Relaxed structures: VPt3Zn2

In VPt3Zn2, every V atom was replaced by Ti or Hf. Each began in the structure of VPt3Zn2, and the atoms and the lattice relaxed within its symmetry.

VPt3Zn2 (P4/mmm), relaxed in PBEsol (VASP):
{"group": "P4/mmm", "cell": {"a": 2.765, "c": 10.947}, "sites": [["Pt", "1d", 0.5, 0.5, 0.5], ["Pt", "2h", 0.5, 0.5, 0.164], ["V", "1a", 0, 0, 0], ["Zn", "2g", 0, 0, 0.3356]]}

VPt3Zn2 (P4/mmm), relaxed in r2SCAN-L (VASP):
{"group": "P4/mmm", "cell": {"a": 2.805, "c": 11.027}, "sites": [["Pt", "1d", 0.5, 0.5, 0.5], ["Pt", "2h", 0.5, 0.5, 0.164], ["V", "1a", 0, 0, 0], ["Zn", "2g", 0, 0, 0.3359]]}

TiPt3Zn2 (P4/mmm), relaxed in PBEsol (VASP):
{"group": "P4/mmm", "cell": {"a": 2.828, "c": 10.749}, "sites": [["Pt", "1d", 0.5, 0.5, 0.5], ["Pt", "2h", 0.5, 0.5, 0.1713], ["Ti", "1a", 0, 0, 0], ["Zn", "2g", 0, 0, 0.3389]]}

TiPt3Zn2 (P4/mmm), relaxed in r2SCAN (VASP):
{"group": "P4/mmm", "cell": {"a": 2.856, "c": 10.737}, "sites": [["Pt", "1d", 0.5, 0.5, 0.5], ["Pt", "2h", 0.5, 0.5, 0.1719], ["Ti", "1a", 0, 0, 0], ["Zn", "2g", 0, 0, 0.3395]]}

TiPt3Zn2 (P4/mmm), relaxed in r2SCAN-L (VASP):
{"group": "P4/mmm", "cell": {"a": 2.871, "c": 10.813}, "sites": [["Pt", "1d", 0.5, 0.5, 0.5], ["Pt", "2h", 0.5, 0.5, 0.1708], ["Ti", "1a", 0, 0, 0], ["Zn", "2g", 0, 0, 0.339]]}

HfPt3Zn2 (P4/mmm), unstable to distortion according to a learned potential, relaxed in r2SCAN (VASP) (doubtful: it relaxed to a cell whose proportions differ from the given one's by over 8%):
{"group": "P4/mmm", "cell": {"a": 3.058, "c": 9.904}, "sites": [["Hf", "1a", 0, 0, 0], ["Pt", "1d", 0.5, 0.5, 0.5], ["Pt", "2h", 0.5, 0.5, 0.1849], ["Zn", "2g", 0, 0, 0.3464]]}

HfPt3Zn2 (P4/mmm), unstable to distortion according to a learned potential, relaxed in r2SCAN-L (VASP) (doubtful: it relaxed to a cell whose proportions differ from the given one's by over 8%):
{"group": "P4/mmm", "cell": {"a": 3.104, "c": 9.829}, "sites": [["Hf", "1a", 0, 0, 0], ["Pt", "1d", 0.5, 0.5, 0.5], ["Pt", "2h", 0.5, 0.5, 0.1836], ["Zn", "2g", 0, 0, 0.3466]]}

HfPt3Zn2 (P4/mmm), held on the lattice of VPt3Zn2, relaxed in PBEsol (VASP):
{"group": "P4/mmm", "cell": {"a": 2.765, "c": 10.947}, "sites": [["Hf", "1a", 0, 0, 0], ["Pt", "1d", 0.5, 0.5, 0.5], ["Pt", "2h", 0.5, 0.5, 0.1831], ["Zn", "2g", 0, 0, 0.3435]]}

HfPt3Zn2 (P4/mmm), held on the lattice of VPt3Zn2, relaxed in r2SCAN (VASP):
{"group": "P4/mmm", "cell": {"a": 2.785, "c": 10.972}, "sites": [["Hf", "1a", 0, 0, 0], ["Pt", "1d", 0.5, 0.5, 0.5], ["Pt", "2h", 0.5, 0.5, 0.1831], ["Zn", "2g", 0, 0, 0.3437]]}

HfPt3Zn2 (P4/mmm), held on the lattice of VPt3Zn2, relaxed in r2SCAN-L (VASP):
{"group": "P4/mmm", "cell": {"a": 2.805, "c": 11.027}, "sites": [["Hf", "1a", 0, 0, 0], ["Pt", "1d", 0.5, 0.5, 0.5], ["Pt", "2h", 0.5, 0.5, 0.1828], ["Zn", "2g", 0, 0, 0.3436]]}
